Relaxed structures: Cu6SeS5

In Cu6SeS5, every S atom was replaced by O or Te. Each began in the structure of Cu6SeS5, and the atoms and the lattice relaxed within its symmetry.

Cu6SeS5 (Cm), relaxed in PBEsol (VASP):
{"group": "Cm", "cell": {"a": 6.633, "b": 3.718, "c": 16.243, "beta": 90.23}, "sites": [["Cu", "2a", 0.0893, 0.5, 0.2462], ["Cu", "2a", 0.1547, 0.5, 0.894], ["Cu", "2a", 0.1601, 0.5, 0.6195], ["Cu", "2a", 0.34, 0, 0.1077], ["Cu", "2a", 0.3426, 0, 0.3858], ["Cu", "2a", 0.4143, 0, 0.7509], ["S", "2a", 0.0071, 0, 0.0649], ["S", "2a", 0.0104, 0, 0.4275], ["S", "2a", 0.2412, 0.5, 0.7556], ["S", "2a", 0.2623, 0, 0.2465], ["S", "2a", 0.488, 0.5, 0.9357], ["Se", "2a", 0.49, 0.5, 0.5659]]}

Cu6SeS5 (Cm), relaxed in rSCAN (GPAW):
{"group": "Cm", "cell": {"a": 6.639, "b": 3.771, "c": 16.47, "beta": 90.01}, "sites": [["Cu", "2a", 0.1197, 0.5, 0.7531], ["Cu", "2a", 0.1562, 0.5, 0.382], ["Cu", "2a", 0.1582, 0.5, 0.1049], ["Cu", "2a", 0.337, 0, 0.8941], ["Cu", "2a", 0.3384, 0, 0.6121], ["Cu", "2a", 0.3908, 0, 0.2498], ["S", "2a", 0.0037, 0, 0.9362], ["S", "2a", 0.0049, 0, 0.5709], ["S", "2a", 0.2199, 0.5, 0.2451], ["S", "2a", 0.29, 0, 0.7534], ["S", "2a", 0.4923, 0.5, 0.0637], ["Se", "2a", 0.4889, 0.5, 0.4347]]}

Cu6SeS5 (Cm), relaxed in AM05 (SIESTA):
{"group": "Cm", "cell": {"a": 6.668, "b": 3.716, "c": 16.282, "beta": 90.19}, "sites": [["Cu", "2a", 0.0876, 0.5, 0.2469], ["Cu", "2a", 0.1556, 0.5, 0.8934], ["Cu", "2a", 0.1593, 0.5, 0.6218], ["Cu", "2a", 0.3385, 0, 0.1078], ["Cu", "2a", 0.3424, 0, 0.3848], ["Cu", "2a", 0.4173, 0, 0.751], ["S", "2a", 0.0065, 0, 0.065], ["S", "2a", 0.011, 0, 0.4259], ["S", "2a", 0.2447, 0.5, 0.7563], ["S", "2a", 0.2605, 0, 0.2459], ["S", "2a", 0.4882, 0.5, 0.9356], ["Se", "2a", 0.4883, 0.5, 0.5656]]}

Cu6SeO5 (Cm), unstable to distortion according to a learned potential, relaxed in rSCAN (GPAW):
{"group": "Cm", "cell": {"a": 6.195, "b": 2.926, "c": 16.122, "beta": 92.08}, "sites": [["Cu", "2a", 0.0319, 0.5, 0.6394], ["Cu", "2a", 0.0712, 0.5, 0.9221], ["Cu", "2a", 0.2393, 0.5, 0.2303], ["Cu", "2a", 0.3034, 0, 0.7745], ["Cu", "2a", 0.4615, 0, 0.3634], ["Cu", "2a", 0.4672, 0, 0.0809], ["O", "2a", 0.1052, 0.5, 0.7556], ["O", "2a", 0.1633, 0, 0.0885], ["O", "2a", 0.3749, 0.5, 0.9129], ["O", "2a", 0.4381, 0, 0.2467], ["O", "2a", 0.4883, 0.5, 0.4443], ["Se", "2a", 0.3558, 0.5, 0.5413]]}

Cu6SeTe5 (Cm), unstable to distortion according to a learned potential, relaxed in AM05 (SIESTA):
{"group": "Cm", "cell": {"a": 7.64, "b": 4.058, "c": 18.129, "beta": 91.0}, "sites": [["Cu", "2a", 0.0307, 0.5, 0.7448], ["Cu", "2a", 0.149, 0.5, 0.393], ["Cu", "2a", 0.1849, 0.5, 0.1088], ["Cu", "2a", 0.365, 0, 0.6117], ["Cu", "2a", 0.3663, 0, 0.8733], ["Cu", "2a", 0.4057, 0, 0.2982], ["Se", "2a", 0.4714, 0.5, 0.4222], ["Te", "2a", 0.0048, 0, 0.0712], ["Te", "2a", 0.0386, 0, 0.5681], ["Te", "2a", 0.0432, 0, 0.9165], ["Te", "2a", 0.2125, 0, 0.7415], ["Te", "2a", 0.2279, 0.5, 0.2505]]}
